Relaxed structures: SiGe

The crystal structure of SiGe was changed from Cm to zinc blende, wurtzite or NiAs type. The composition was held, and the atoms and the lattice relaxed within each structure's symmetry.

SiGe (Cm), relaxed in PBEsol (GPAW):
{"group": "Cm", "cell": {"a": 13.029, "b": 3.932, "c": 6.803, "beta": 100.05}, "sites": [["Ge", "2a", 0.1849, 0.5, 0.5572], ["Ge", "2a", 0.19, 0, 0.0677], ["Ge", "2a", 0.2519, 0, 0.749], ["Ge", "2a", 0.4983, 0.5, 0.0007], ["Si", "2a", 0.2527, 0.5, 0.2523], ["Si", "2a", 0.4362, 0.5, 0.317], ["Si", "2a", 0.439, 0, 0.8084], ["Si", "2a", 0.4971, 0, 0.4977]]}
